Relaxed structures: InTaO4

In InTaO4, a fraction x of the Ta atoms was replaced by Nb. Every composition used one cell of 24 atoms with 4 of these sites, and the atoms and the lattice relaxed.

InTaO4 (C2), relaxed in r2SCAN (VASP):
{"group": "C2", "cell": {"a": 9.664, "b": 11.583, "c": 7.096, "beta": 132.64}, "sites": [["In", "2a", 0, 0.7104, 0], ["In", "2b", 0, 0.2856, 0.5], ["In", "4c", 0.2484, 0.0349, 0.5033], ["O", "4c", 0.0107, 0.9231, 0.3186], ["O", "4c", 0.0128, 0.4309, 0.3023], ["O", "4c", 0.0482, 0.1777, 0.306], ["O", "4c", 0.0544, 0.6845, 0.3514], ["O", "4c", 0.1897, 0.0704, 0.1468], ["O", "4c", 0.2031, 0.5638, 0.1568], ["O", "4c", 0.2206, 0.8275, 0.1624], ["O", "4c", 0.2216, 0.313, 0.1774], ["Ta", "2a", 0, 0.214, 0], ["Ta", "2b", 0, 0.7866, 0.5], ["Ta", "4c", 0.249, 0.9621, 0.0093]]}

In4Ta3NbO16 (C2), relaxed in PBEsol (VASP):
{"group": "C2", "cell": {"a": 9.663, "b": 11.559, "c": 7.07, "beta": 132.63}, "sites": [["In", "2a", 0, 0.0353, 0], ["In", "2b", 0, 0.46, 0.5], ["In", "4c", 0.2492, 0.7843, 0.0015], ["Nb", "2b", 0, 0.9679, 0.5], ["O", "4c", 0.0112, 0.6728, 0.8182], ["O", "4c", 0.0123, 0.1795, 0.8005], ["O", "4c", 0.0479, 0.9275, 0.8028], ["O", "4c", 0.0545, 0.4339, 0.8512], ["O", "4c", 0.1901, 0.821, 0.6468], ["O", "4c", 0.2041, 0.3139, 0.6589], ["O", "4c", 0.2209, 0.5772, 0.663], ["O", "4c", 0.2235, 0.0638, 0.6793], ["Ta", "2a", 0, 0.5368, 0], ["Ta", "4c", 0.248, 0.7125, 0.5083]]}

In2TaNbO8 (C2), relaxed in PBEsol (VASP):
{"group": "C2", "cell": {"a": 9.655, "b": 11.579, "c": 7.083, "beta": 132.8}, "sites": [["In", "2a", 0, 0.0351, 0], ["In", "2b", 0, 0.4612, 0.5], ["In", "4c", 0.2487, 0.7848, 0.0033], ["Nb", "4c", 0.2487, 0.7137, 0.5101], ["O", "4c", 0.0105, 0.6725, 0.818], ["O", "4c", 0.0117, 0.1803, 0.8012], ["O", "4c", 0.0477, 0.927, 0.8059], ["O", "4c", 0.0537, 0.434, 0.8501], ["O", "4c", 0.1891, 0.8209, 0.6467], ["O", "4c", 0.2028, 0.3129, 0.6559], ["O", "4c", 0.2209, 0.5778, 0.6617], ["O", "4c", 0.222, 0.0629, 0.6794], ["Ta", "2a", 0, 0.5371, 0], ["Ta", "2b", 0, 0.9653, 0.5]]}

In4TaNb3O16 (C2), relaxed in PBEsol (VASP):
{"group": "C2", "cell": {"a": 9.666, "b": 11.574, "c": 7.069, "beta": 132.78}, "sites": [["In", "2a", 0, 0.035, 0], ["In", "2b", 0, 0.4612, 0.5], ["In", "4c", 0.2487, 0.7842, 0.0019], ["Nb", "2b", 0, 0.9687, 0.5], ["Nb", "4c", 0.2484, 0.7143, 0.5102], ["O", "4c", 0.0102, 0.6724, 0.8174], ["O", "4c", 0.0115, 0.1796, 0.7997], ["O", "4c", 0.0473, 0.9271, 0.8026], ["O", "4c", 0.0538, 0.4335, 0.8501], ["O", "4c", 0.1903, 0.8208, 0.6479], ["O", "4c", 0.2038, 0.3132, 0.6576], ["O", "4c", 0.2214, 0.5774, 0.6626], ["O", "4c", 0.2231, 0.0631, 0.681], ["Ta", "2a", 0, 0.5367, 0]]}

InNbO4 (C2), relaxed in r2SCAN (VASP):
{"group": "C2", "cell": {"a": 9.696, "b": 11.59, "c": 7.083, "beta": 132.82}, "sites": [["In", "2a", 0, 0.035, 0], ["In", "2b", 0, 0.4621, 0.5], ["In", "4c", 0.247, 0.783, 0.0015], ["Nb", "2a", 0, 0.5344, 0], ["Nb", "2b", 0, 0.9688, 0.5], ["Nb", "4c", 0.2487, 0.7146, 0.5102], ["O", "4c", 0.0089, 0.6726, 0.8163], ["O", "4c", 0.012, 0.1803, 0.8003], ["O", "4c", 0.0479, 0.927, 0.8033], ["O", "4c", 0.054, 0.4343, 0.8513], ["O", "4c", 0.192, 0.82, 0.6503], ["O", "4c", 0.2032, 0.3142, 0.6572], ["O", "4c", 0.2217, 0.063, 0.6799], ["O", "4c", 0.2219, 0.5772, 0.6637]]}

InNbO4 (C2), relaxed in PBEsol (VASP):
{"group": "C2", "cell": {"a": 9.673, "b": 11.565, "c": 7.069, "beta": 132.82}, "sites": [["In", "2a", 0, 0.0349, 0], ["In", "2b", 0, 0.4615, 0.5], ["In", "4c", 0.2477, 0.7831, 0.001], ["Nb", "2a", 0, 0.5351, 0], ["Nb", "2b", 0, 0.969, 0.5], ["Nb", "4c", 0.248, 0.7142, 0.509], ["O", "4c", 0.0095, 0.6724, 0.8166], ["O", "4c", 0.0116, 0.1798, 0.8001], ["O", "4c", 0.0483, 0.927, 0.8035], ["O", "4c", 0.0539, 0.4342, 0.8514], ["O", "4c", 0.1908, 0.8207, 0.648], ["O", "4c", 0.2033, 0.3138, 0.6575], ["O", "4c", 0.2214, 0.5773, 0.6629], ["O", "4c", 0.2223, 0.0635, 0.68]]}
